Relaxed structures: AlP

In AlP, a fraction x of the P atoms was replaced by N. Every composition used one cell of 8 atoms with 4 of these sites, and the atoms and the lattice relaxed.

Al4P3N (P-43m), relaxed in r2SCAN (our DFT code):
{"group": "P-43m", "cell": {"a": 5.185}, "sites": [["Al", "4e", 0.2224, 0.2224, 0.2224], ["N", "1a", 0, 0, 0], ["P", "3c", 0, 0.5, 0.5]]}

Al4P3N (P-43m), relaxed in WC (Quantum ESPRESSO):
{"group": "P-43m", "cell": {"a": 5.182}, "sites": [["Al", "4e", 0.2222, 0.2222, 0.2222], ["N", "1a", 0, 0, 0], ["P", "3c", 0, 0.5, 0.5]]}

Al4P3N (P-43m), relaxed in LAK (VASP):
{"group": "P-43m", "cell": {"a": 5.205}, "sites": [["Al", "4e", 0.2234, 0.2234, 0.2234], ["N", "1a", 0, 0, 0], ["P", "3c", 0, 0.5, 0.5]]}

Al4P3N (P-43m), relaxed in LDA (CP2K):
{"group": "P-43m", "cell": {"a": 5.139}, "sites": [["Al", "4e", 0.2224, 0.2224, 0.2224], ["N", "1a", 0, 0, 0], ["P", "3c", 0, 0.5, 0.5]]}

Al2PN (P-4m2), relaxed in r2SCAN (our DFT code):
{"group": "P-4m2", "cell": {"a": 3.481, "c": 4.885}, "sites": [["Al", "2g", 0, 0.5, 0.3034], ["N", "1d", 0, 0, 0.5], ["P", "1b", 0.5, 0.5, 0]]}

Al2PN (P-4m2), relaxed in LAK (VASP):
{"group": "P-4m2", "cell": {"a": 3.491, "c": 4.91}, "sites": [["Al", "2g", 0, 0.5, 0.3014], ["N", "1d", 0, 0, 0.5], ["P", "1b", 0.5, 0.5, 0]]}

Al2PN (P-4m2), relaxed in LDA (CP2K):
{"group": "P-4m2", "cell": {"a": 3.445, "c": 4.852}, "sites": [["Al", "2g", 0, 0.5, 0.3046], ["N", "1d", 0, 0, 0.5], ["P", "1b", 0.5, 0.5, 0]]}

Al4PN3 (P-43m), relaxed in LAK (VASP):
{"group": "P-43m", "cell": {"a": 4.667}, "sites": [["Al", "4e", 0.2278, 0.2278, 0.7722], ["N", "3d", 0, 0, 0.5], ["P", "1b", 0.5, 0.5, 0.5]]}
